Relaxed structures: Cd3Zn2S3Te2

In Cd3Zn2S3Te2, one Cd atom in 9 (site 3 of 3) was replaced by Ga or Hg. All runs used one cell of 30 atoms, in which the atoms and the lattice relaxed.

Cd3Zn2S3Te2 (Cm), relaxed in r2SCAN (VASP):
{"group": "Cm", "cell": {"a": 7.296, "b": 4.211, "c": 17.493, "beta": 98.02}, "sites": [["Cd", "2a", 0.2085, 0, 0.6259], ["Cd", "2a", 0.2968, 0.5, 0.3892], ["Cd", "2a", 0.3989, 0, 0.1953], ["S", "2a", 0.0576, 0.5, 0.6733], ["S", "2a", 0.2484, 0.5, 0.2438], ["S", "2a", 0.4472, 0.5, 0.8425], ["Te", "2a", 0.1549, 0, 0.4637], ["Te", "2a", 0.3439, 0, 0.0325], ["Zn", "2a", 0.1019, 0.5, 0.8071], ["Zn", "2a", 0.4919, 0.5, 0.9767]]}

Cd3Zn2S3Te2 (Cm), relaxed in PBEsol (VASP):
{"group": "Cm", "cell": {"a": 7.222, "b": 4.17, "c": 17.406, "beta": 97.98}, "sites": [["Cd", "2a", 0.2091, 0, 0.6269], ["Cd", "2a", 0.2958, 0.5, 0.3879], ["Cd", "2a", 0.3984, 0, 0.1947], ["S", "2a", 0.058, 0.5, 0.6735], ["S", "2a", 0.248, 0.5, 0.2435], ["S", "2a", 0.4471, 0.5, 0.8422], ["Te", "2a", 0.1546, 0, 0.4641], ["Te", "2a", 0.3444, 0, 0.0327], ["Zn", "2a", 0.1024, 0.5, 0.8082], ["Zn", "2a", 0.4922, 0.5, 0.9763]]}

Cd3Zn2S3Te2 (Cm), relaxed in SOGGA (VASP):
{"group": "Cm", "cell": {"a": 7.192, "b": 4.153, "c": 17.339, "beta": 97.97}, "sites": [["Cd", "2a", 0.1018, 0.5, 0.8052], ["Cd", "2a", 0.2043, 0, 0.6122], ["Cd", "2a", 0.291, 0.5, 0.3731], ["S", "2a", 0.0527, 0, 0.158], ["S", "2a", 0.2522, 0, 0.7566], ["S", "2a", 0.442, 0, 0.3264], ["Te", "2a", 0.1557, 0.5, 0.9673], ["Te", "2a", 0.3454, 0.5, 0.5358], ["Zn", "2a", 0.008, 0, 0.0239], ["Zn", "2a", 0.3971, 0, 0.1916]]}

Cd3Zn2S3Te2 (Cm), relaxed in vdW-DF (SIESTA):
{"group": "Cm", "cell": {"a": 7.447, "b": 4.3, "c": 17.918, "beta": 98.01}, "sites": [["Cd", "2a", 0.2087, 0, 0.627], ["Cd", "2a", 0.2965, 0.5, 0.388], ["Cd", "2a", 0.3981, 0, 0.1957], ["S", "2a", 0.0575, 0.5, 0.673], ["S", "2a", 0.2476, 0.5, 0.2437], ["S", "2a", 0.4474, 0.5, 0.8423], ["Te", "2a", 0.1552, 0, 0.4636], ["Te", "2a", 0.3444, 0, 0.0332], ["Zn", "2a", 0.1025, 0.5, 0.8073], ["Zn", "2a", 0.492, 0.5, 0.9762]]}

Ga substituting for Cd (site 3 of 3) in Cd3Zn2S3Te2 (Cm), 1 in 9, spin-polarized, relaxed in r2SCAN (VASP):
30
Lattice="0.0016 -7.2897 -0.0005 -6.3154 3.6462 0.0011 2.1074 -1.2167 -17.3103" pbc="T T T"
Te -2.097 -6.075 -16.743
Te -4.206 -2.434 -16.743
Te 0.003 -2.431 -16.706
Cd -4.206 -2.431 -13.924
Ga 0.006 -2.433 -13.898
Cd -2.101 1.213 -13.924
S -2.033 -3.607 -13.117
S 0.003 -0.081 -13.117
S -4.272 0.037 -13.115
Cd -2.087 -3.641 -10.583
Cd -4.216 0.005 -10.58
Cd 0.005 -0.017 -10.583
Te -4.195 -4.856 -9.293
Te 0.005 -4.873 -9.294
Te -2.108 -1.212 -9.293
Cd -4.21 -4.857 -6.474
Cd -0.001 -4.86 -6.474
Cd -2.107 -1.213 -6.473
S -4.211 -2.428 -5.654
S -0.001 -2.429 -5.658
S -2.107 1.217 -5.654
Zn -4.214 -2.424 -3.334
Zn -0.006 -2.426 -3.337
Zn -2.112 1.217 -3.334
S -2.108 -3.64 -2.722
S -4.214 0.003 -2.72
S -0.006 0.001 -2.722
Zn -2.097 -3.642 -0.4
Zn -4.21 0.001 -0.397
Zn 0.002 -0.007 -0.4

Ga substituting for Cd (site 3 of 3) in Cd3Zn2S3Te2 (Cm), 1 in 9, spin-polarized, relaxed in PBEsol (VASP):
30
Lattice="0.0003 -7.2405 0.0001 -6.2709 3.6205 -0.0001 2.09 -1.2067 -17.1184" pbc="T T T"
Te -4.18 -2.414 -16.548
Te -0.001 -2.413 -16.478
Te -2.09 1.207 -16.548
Cd -2.09 -6.032 -13.761
Cd -4.182 -2.414 -13.761
Ga 0.001 -2.414 -13.755
S -1.98 -3.554 -13.003
S -0.002 -0.129 -13.003
S -4.29 0.063 -13.003
Cd -2.055 -3.596 -10.476
Cd -4.215 0.02 -10.475
Cd -0.003 -0.043 -10.476
Te -0.001 -4.858 -9.207
Te -4.153 -4.81 -9.207
Te -2.118 -1.19 -9.198
Cd -4.177 -4.827 -6.398
Cd 0.002 -4.83 -6.398
Cd -2.09 -1.207 -6.388
S -2.088 -6.032 -5.594
S -4.181 -2.415 -5.594
S 0.004 -2.416 -5.601
Zn -2.092 -6.031 -3.273
Zn -4.184 -2.413 -3.273
Zn 0.001 -2.414 -3.277
S -2.09 -3.61 -2.691
S -4.176 -0.003 -2.691
S -0.009 -0.005 -2.691
Zn -2.089 -3.62 -0.39
Zn -4.181 0.001 -0.39
Zn 0.001 -0.001 -0.39

Ga substituting for Cd (site 3 of 3) in Cd3Zn2S3Te2 (Cm), 1 in 9, spin-polarized, relaxed in SOGGA (VASP):
30
Lattice="-0.0001 -7.2081 0.0002 -6.2422 3.6039 -0.0004 2.08 -1.2009 -17.058" pbc="T T T"
Te -2.083 -6.003 -16.493
Te -4.166 -2.403 -16.493
Te -0.005 -2.4 -16.418
Cd -2.082 -6.004 -13.716
Cd -4.164 -2.403 -13.716
Ga 0 -2.403 -13.705
S -1.975 -3.54 -12.96
S -0.003 -0.123 -12.96
S -4.266 0.06 -12.961
Cd -2.045 -3.579 -10.445
Cd -4.197 0.02 -10.445
Cd -0.004 -0.043 -10.445
Te -4.135 -4.788 -9.17
Te -0.001 -4.837 -9.17
Te -2.11 -1.185 -9.161
Cd -4.157 -4.806 -6.371
Cd 0.003 -4.81 -6.371
Cd -2.078 -1.203 -6.361
S -2.078 -6.006 -5.569
S -4.161 -2.405 -5.569
S 0.006 -2.406 -5.577
Zn -4.162 -2.403 -3.252
Zn 0.004 -2.405 -3.259
Zn -2.081 1.202 -3.252
S -2.08 -3.595 -2.688
S -4.156 -0.003 -2.686
S -0.008 -0.006 -2.688
Zn -2.082 -3.6 -0.395
Zn -4.165 0.002 -0.392
Zn -0.004 -0.001 -0.395

Ga substituting for Cd (site 3 of 3) in Cd3Zn2S3Te2 (Cm), 1 in 9, spin-polarized, relaxed in vdW-DF (SIESTA):
30
Lattice="0.0004 -7.4692 -0.0013 -6.4691 3.735 0.0025 2.1616 -1.248 -17.7019" pbc="T T T"
Te -4.308 -2.491 -17.103
Te 0.005 -2.492 -17.145
Te -2.152 1.242 -17.103
Cd -4.307 -2.492 -14.211
Ga 0.005 -2.492 -14.248
Cd -2.152 1.242 -14.211
S -2.125 -3.722 -13.39
S -4.334 0.013 -13.389
S 0.005 -0.033 -13.39
Cd -2.145 -3.739 -10.809
Cd -4.306 -0.004 -10.808
Cd 0.009 -0.007 -10.809
Te -4.302 -4.983 -9.501
Te 0.009 -4.987 -9.502
Te -2.149 -1.249 -9.501
Cd -0.002 -4.979 -6.612
Cd -2.159 -1.243 -6.611
Cd -4.314 2.491 -6.61
S -4.314 -2.488 -5.795
S -0.002 -2.489 -5.797
S -2.158 1.245 -5.795
Zn -2.157 -6.222 -3.42
Zn -4.315 -2.49 -3.418
Zn -0.001 -2.489 -3.42
S 0.001 -7.467 -2.794
S -2.158 -3.736 -2.793
S -4.316 0.002 -2.793
Zn 0.013 -7.46 -0.419
Zn -2.157 -3.75 -0.418
Zn -4.326 0.008 -0.418

Hg substituting for Cd (site 3 of 3) in Cd3Zn2S3Te2 (Cm), 1 in 9, relaxed in r2SCAN (VASP):
30
Lattice="0.0007 -7.2971 -0.0007 -6.3206 3.6492 0.0014 2.1097 -1.2181 -17.3327" pbc="T T T"
Te -4.213 -2.432 -16.753
Te -0.001 -2.432 -16.817
Te -2.107 1.216 -16.753
Hg 0.006 -2.435 -14.038
Cd -4.208 -2.435 -13.924
Cd -2.102 1.213 -13.924
S 0.006 -7.294 -13.097
S -2.107 -3.654 -13.097
S -4.203 -0.005 -13.096
Cd -2.095 -3.647 -10.582
Cd -4.217 0.002 -10.582
Cd 0.004 -0.011 -10.582
Te -4.205 -4.864 -9.291
Te 0.005 -4.872 -9.292
Te -2.107 -1.216 -9.292
Cd 0.002 -4.866 -6.485
Cd -2.105 -1.217 -6.484
Cd -4.212 2.432 -6.484
S -4.211 -2.433 -5.659
S 0.001 -2.433 -5.661
S -2.105 1.215 -5.659
Zn -2.106 -6.073 -3.344
Zn -4.22 -2.436 -3.344
Zn 0.002 -2.433 -3.345
S 0 -7.295 -2.728
S -2.109 -3.649 -2.728
S -4.218 0.003 -2.729
Zn 0.015 -7.286 -0.403
Zn -2.109 -3.667 -0.402
Zn -4.236 0.013 -0.406

Hg substituting for Cd (site 3 of 3) in Cd3Zn2S3Te2 (Cm), 1 in 9, relaxed in PBEsol (VASP):
30
Lattice="-0.0004 -7.2249 -0.0008 -6.2563 3.6121 0.0015 2.0886 -1.2058 -17.2551" pbc="T T T"
Te -4.167 -2.411 -16.673
Te 0.004 -2.411 -16.742
Te -2.082 1.202 -16.673
Hg 0.004 -2.41 -13.977
Cd -4.167 -2.411 -13.871
Cd -2.082 1.202 -13.871
S 0.004 -7.222 -13.044
S -2.086 -3.618 -13.043
S -4.163 -0.005 -13.043
Cd -2.08 -3.611 -10.56
Cd -4.175 0.002 -10.559
Cd 0.002 -0.006 -10.56
Te -4.167 -4.816 -9.242
Te 0.001 -4.821 -9.243
Te -2.087 -1.203 -9.244
Cd 0.001 -4.818 -6.437
Cd -2.083 -1.206 -6.439
Cd -4.169 2.407 -6.435
S -4.168 -2.409 -5.631
S 0.001 -2.409 -5.632
S -2.084 1.202 -5.631
Zn -2.088 -6.018 -3.311
Zn -4.174 -2.408 -3.31
Zn 0 -2.408 -3.311
S 0 -7.222 -2.722
S -2.088 -3.614 -2.722
S -4.175 0.002 -2.72
Zn 0.019 -7.214 -0.41
Zn -2.085 -3.635 -0.41
Zn -4.19 0.011 -0.408

Hg substituting for Cd (site 3 of 3) in Cd3Zn2S3Te2 (Cm), 1 in 9, relaxed in SOGGA (VASP):
30
Lattice="0.0013 -7.1913 -0.001 -6.2298 3.5968 0.002 2.0807 -1.2013 -17.1989" pbc="T T T"
Te 0.006 -2.4 -16.689
Te -4.147 -2.399 -16.619
Te -2.072 1.196 -16.619
Hg 0.005 -2.4 -13.935
Cd -4.148 -2.399 -13.827
Cd -2.072 1.196 -13.827
S 0.006 -7.192 -13.005
S -2.073 -3.599 -13.004
S -4.147 -0.003 -13.003
Cd -2.068 -3.594 -10.529
Cd -4.157 0.003 -10.528
Cd 0.003 -0.007 -10.529
Te -4.147 -4.793 -9.206
Te 0.003 -4.799 -9.207
Te -2.078 -1.197 -9.209
Cd 0.002 -4.795 -6.411
Cd -2.073 -1.2 -6.414
Cd -4.151 2.397 -6.409
S -4.149 -2.397 -5.609
S 0.002 -2.398 -5.61
S -2.075 1.197 -5.609
Zn -4.155 -2.395 -3.294
Zn 0 -2.397 -3.295
Zn -2.079 1.201 -3.294
S 0.002 -7.189 -2.718
S -2.078 -3.597 -2.717
S -4.157 0.003 -2.716
Zn 0.022 -7.181 -0.415
Zn -2.075 -3.618 -0.414
Zn -4.17 0.011 -0.412

Hg substituting for Cd (site 3 of 3) in Cd3Zn2S3Te2 (Cm), 1 in 9, relaxed in vdW-DF (SIESTA):
30
Lattice="-0.0002 -7.4435 -0.0012 -6.446 3.7216 0.0024 2.1536 -1.2434 -17.7654" pbc="T T T"
Te -4.291 -2.484 -17.157
Te 0.005 -2.484 -17.223
Te -2.143 1.237 -17.157
Hg 0.009 -2.486 -14.38
Cd -4.289 -2.486 -14.26
Cd -2.14 1.235 -14.26
S 0.009 -7.444 -13.432
S -2.144 -3.729 -13.431
S -4.285 -0.007 -13.43
Cd -2.136 -3.717 -10.879
Cd -4.304 0.004 -10.877
Cd 0.003 -0.014 -10.879
Te -4.287 -4.96 -9.523
Te 0.003 -4.972 -9.524
Te -2.152 -1.239 -9.522
Cd -0.001 -4.961 -6.619
Cd -2.15 -1.24 -6.616
Cd -4.299 2.481 -6.617
S -4.298 -2.481 -5.803
S -0.001 -2.48 -5.804
S -2.149 1.241 -5.803
Zn -2.15 -6.196 -3.421
Zn -4.304 -2.484 -3.419
Zn 0.003 -2.483 -3.42
S 0 -7.442 -2.8
S -2.15 -3.723 -2.799
S -4.301 0.002 -2.8
Zn 0.019 -7.433 -0.427
Zn -2.148 -3.744 -0.426
Zn -4.317 0.011 -0.428
